Relaxed structures: ZrSi2C3

In ZrSi2C3, every Zr atom was replaced by Nb or Ta. Each began in the structure of ZrSi2C3, and the atoms and the lattice relaxed within its symmetry.

ZrSi2C3 (Imm2), relaxed in BEEF-vdW (VASP):
{"group": "Imm2", "cell": {"a": 3.221, "b": 9.959, "c": 4.583}, "sites": [["C", "2a", 0, 0, 0.0586], ["C", "4d", 0, 0.3137, 0.9754], ["Si", "4d", 0, 0.1716, 0.2479], ["Zr", "2b", 0, 0.5, 0.2449]]}

NbSi2C3 (Imm2), relaxed in BEEF-vdW (VASP):
{"group": "Imm2", "cell": {"a": 3.132, "b": 9.78, "c": 4.571}, "sites": [["C", "2a", 0, 0, 0.0483], ["C", "4d", 0, 0.3169, 0.9841], ["Nb", "2b", 0, 0.5, 0.2287], ["Si", "4d", 0, 0.1688, 0.2524]]}

NbSi2C3 (Imm2), relaxed in HSE06 (our DFT code):
{"group": "Imm2", "cell": {"a": 3.123, "b": 9.76, "c": 4.507}, "sites": [["C", "2a", 0, 0, 0.9524], ["C", "4d", 0, 0.3166, 0.0143], ["Nb", "2b", 0, 0.5, 0.7761], ["Si", "4d", 0, 0.168, 0.7464]]}

TaSi2C3 (Imm2), relaxed in r2SCAN (our DFT code):
{"group": "Imm2", "cell": {"a": 3.145, "b": 9.705, "c": 4.532}, "sites": [["C", "2a", 0, 0, 0.0421], ["C", "4d", 0, 0.3176, 0.9848], ["Si", "4d", 0, 0.1683, 0.2536], ["Ta", "2b", 0, 0.5, 0.2311]]}

TaSi2C3 (Imm2), relaxed in PBEsol (our DFT code):
{"group": "Imm2", "cell": {"a": 3.135, "b": 9.682, "c": 4.539}, "sites": [["C", "2a", 0, 0, 0.0401], ["C", "4d", 0, 0.3187, 0.985], ["Si", "4d", 0, 0.1689, 0.2526], ["Ta", "2b", 0, 0.5, 0.2347]]}

TaSi2C3 (Imm2), relaxed in BEEF-vdW (VASP):
{"group": "Imm2", "cell": {"a": 3.15, "b": 9.742, "c": 4.563}, "sites": [["C", "2a", 0, 0, 0.0435], ["C", "4d", 0, 0.3174, 0.9842], ["Si", "4d", 0, 0.1686, 0.2533], ["Ta", "2b", 0, 0.5, 0.2315]]}

TaSi2C3 (Imm2), relaxed in HSE06 (our DFT code):
{"group": "Imm2", "cell": {"a": 3.143, "b": 9.704, "c": 4.511}, "sites": [["C", "2a", 0, 0, 0.0425], ["C", "4d", 0, 0.3173, 0.9852], ["Si", "4d", 0, 0.1681, 0.2541], ["Ta", "2b", 0, 0.5, 0.229]]}
